Monoclinic Mo2Pt4NiSi5 from first principles

The starting structure is that of MoPt2Si3 (Pmc2_1), with 1/6 of the Si replaced by Ni in one ordered arrangement.

r2SCAN: meta-GGA DFT (VASP), gave the structure
PBEsol: plane-wave DFT (VASP), relaxed for itself
PET-OMat-S: machine-learned potential, relaxed for itself

Computing times, on virtual CPUs of a shared Intel Xeon server
Method | k-points | One run
r2SCAN (VASP) | 6×9×3 | not given
r2SCAN (GPAW) | 6×9×3 | 4.6 min on 8 CPUs
PBEsol (VASP) | 6×9×3 | not given
r2SCAN+rVV10 (VASP) | 6×9×3 | not given
PET-OMat-S | n/a | under 1 s on 1 CPU
One run is the wall time to compute the 12-atom cell from scratch, at fixed geometry with those k-points, plus any analysis of its bands, orbitals and charges, which differs between methods.

The properties listed below are for a state with no moment on Ni. The density of states is a broadened average over interpolated bands, and can be 20% or more from the value at the Fermi level itself. The k-mesh alone can make changes of about 3% in the density of states, so its trend here is hardly resolved.

data_Mo2Pt4NiSi5
_symmetry_space_group_name_H-M 'Pm'
_symmetry_Int_Tables_number 6
_cell_length_a 5.485
_cell_length_b 3.421
_cell_length_c 9.376
_cell_angle_alpha 90
_cell_angle_beta 91.66
_cell_angle_gamma 90
loop_
_atom_site_label
_atom_site_fract_x
_atom_site_fract_y
_atom_site_fract_z
Si1 0.1847 0.5 0.4407
Si2 0.3325 0 0.1238
Si3 0.6726 0.5 0.5699
Si4 0.6809 0.5 0.2182
Si5 0.875 0 0.863
Ni1 0.1565 0.5 0.7834
Mo1 0.0054 0 0.5968
Mo2 0.5086 0 0.3914
Pt1 0.0025 0 0.2877
Pt2 0.9876 0.5 0.0351
Pt3 0.5035 0 0.7144
Pt4 0.4929 0.5 0.9756

Formation energy (eV/atom): r2SCAN gives −0.484, PBEsol gives −0.533, PET-OMat-S gives −0.469
Volume per atom (Å³): r2SCAN gives 14.66, PBEsol gives 14.43, PET-OMat-S gives 14.87
Bulk modulus (GPa): PET-OMat-S gives 181
Density of states within 0.4 eV of E_F (states/eV per atom): r2SCAN gives 0.43, PBEsol gives 0.46

It has no band gap in r2SCAN, and the states at the Fermi level are mainly Ni d, Mo d and Pt d.

At 0 K, PET-OMat-S finds no imaginary vibration in a supercell of 24 atoms.